Relaxed structures: GaAlAs2

Films of GaAlAs2 with (11-20) faces were cut to different thicknesses. Each has the bulk's composition, and bare surfaces. Indices refer to the conventional cell of the ordered crystal (R3m). On the cubic axes of the simpler crystal in which Al and Ga aren't told apart, (11-20) is of the type {110}. The in-plane lattice was held at the bulk's, and all atoms relaxed.

The (11-20) surface of GaAlAs2 (R3m), 12.1 Å film, relaxed in PBEsol (GPAW):
24
Lattice="6.9643 0 0 -2.3234 6.5684 0 0 0 23.0567" pbc="T T F"
As 3.411 2.512 6.256
As -1.225 5.788 6.251
Ga 3.215 0.19 6.979
Al 5.521 3.481 7.009
Ga 2.414 3.22 8.414
Al -2.216 6.495 8.396
As 0.086 2.389 8.547
As 2.421 5.688 8.543
As 3.555 2.421 10.481
As -1.103 5.693 10.469
Al -1.075 3.226 10.569
Ga 1.23 6.517 10.564
Ga 2.392 3.232 12.493
Al -2.236 6.511 12.487
As 0.059 2.409 12.588
As 2.393 5.705 12.576
As 3.583 2.403 14.513
As -1.075 5.673 14.51
Ga 1.252 6.504 14.643
Al -1.054 3.211 14.661
Al 6.682 0.197 16.048
Ga 2.054 3.474 16.078
As -0.063 2.504 16.805
As 2.249 5.797 16.801
